Relaxed structures: CdSn3Cu2O6

In CdSn3Cu2O6, every Sn atom was replaced by Ge or Pb. Each began in the structure of CdSn3Cu2O6, and the atoms and the lattice relaxed within its symmetry.

CdSn3Cu2O6 (P4mm), spin-polarized, unstable to distortion according to a learned potential, relaxed in rev-vdW-DF2 (VASP):
{"group": "P4mm", "cell": {"a": 3.882, "c": 11.988}, "sites": [["Cd", "1b", 0.5, 0.5, 0.2363], ["Cu", "1a", 0, 0, 0.0828], ["Cu", "1a", 0, 0, 0.3514], ["O", "2c", 0, 0.5, 0.0557], ["O", "2c", 0, 0.5, 0.3305], ["O", "2c", 0, 0.5, 0.6538], ["Sn", "1a", 0, 0, 0.7446], ["Sn", "1b", 0.5, 0.5, 0.551], ["Sn", "1b", 0.5, 0.5, 0.9538]]}

CdPb3Cu2O6 (P4mm), held on the lattice of CdSn3Cu2O6, spin-polarized, relaxed in rev-vdW-DF2 (VASP):
{"group": "P4mm", "cell": {"a": 3.882, "c": 11.988}, "sites": [["Cd", "1b", 0.5, 0.5, 0.2324], ["Cu", "1a", 0, 0, 0.0899], ["Cu", "1a", 0, 0, 0.3489], ["O", "2c", 0, 0.5, 0.0662], ["O", "2c", 0, 0.5, 0.3301], ["O", "2c", 0, 0.5, 0.6503], ["Pb", "1a", 0, 0, 0.7468], ["Pb", "1b", 0.5, 0.5, 0.5381], ["Pb", "1b", 0.5, 0.5, 0.9507]]}
